Tetragonal SrAg2Pb2 from first principles

SrAg2Pb2 was built from SrZn2Sn2 (P21/m) by replacing Zn by Ag, then replacing Sn by Pb.

We optimised the atoms and lattice with plane-wave r2SCAN in our DFT code, keeping the symmetry. For comparison we relaxed it with the hybrid HSE06 (our DFT code), PBEsol (our DFT code) and r2SCAN+rVV10+SOC (our DFT code).

Computing times, on virtual CPUs of a shared AMD EPYC server
Method | k-points | One run
r2SCAN (our DFT code) | 6×6×3 | 58 s on 1 CPU
r2SCAN (VASP) | 6×6×3 | not given
PBEsol (our DFT code) | 6×6×3 | 30 s on 1 CPU
OFR2 (VASP) | 6×6×3 | not given
r2SCAN+rVV10+SOC (our DFT code) | 6×6×3 | 33 s on 4 CPUs
HSEsol (our DFT code) | 6×6×3 | 50 s on 6 CPUs
HSE06 (our DFT code) | 6×6×3 | 46 s on 6 CPUs
One run is the wall time to compute the 10-atom cell from scratch, at fixed geometry with those k-points, plus any analysis of its bands, orbitals and charges, which differs between methods.

A machine-learned potential finds that this structure, once disturbed, distorts and gains at least 8 meV per atom. HSE06 tends to make a metal's bands too wide and its moments too large, so a GGA is often nearer to measurement. The density of states is a broadened average over interpolated bands, and can be 20% or more from the value at the Fermi level itself.

Tetragonal, P4/nmm (No. 129, origin choice 1), with a = 4.814 Å, c = 11.922 Å
Ag 2c (1/2, 0, 0.3605), 2a (0, 0, 0)
Sr 2c (0, 1/2, 0.2375)
Pb 2c (1/2, 0, 0.1291), 2b (0, 0, 1/2)

Property | Method and value
Formation energy (eV/atom) | r2SCAN gives −0.269, HSE06 gives −0.246, PBEsol gives −0.224, r2SCAN+rVV10+SOC gives −0.262
Volume per atom (Å³) | r2SCAN gives 27.63, HSE06 gives 28.01, PBEsol gives 26.79, r2SCAN+rVV10+SOC gives 26.86
Density of states at E_F (states/eV per atom) | r2SCAN gives 0.50, HSE06 gives 0.48, PBEsol gives 0.51, r2SCAN+rVV10+SOC gives 0.48
Highest phonon at Γ (cm⁻¹) | HSE06 gives 142

It has no band gap in r2SCAN. It has none in HSEsol or HSE06 either. With 8×8×4 k-points in place of 6×6×3, r2SCAN gives a density of states at E_F of 0.43 states/eV per atom.

At 0 K, PBEsol finds a vibration that is very soft or unstable.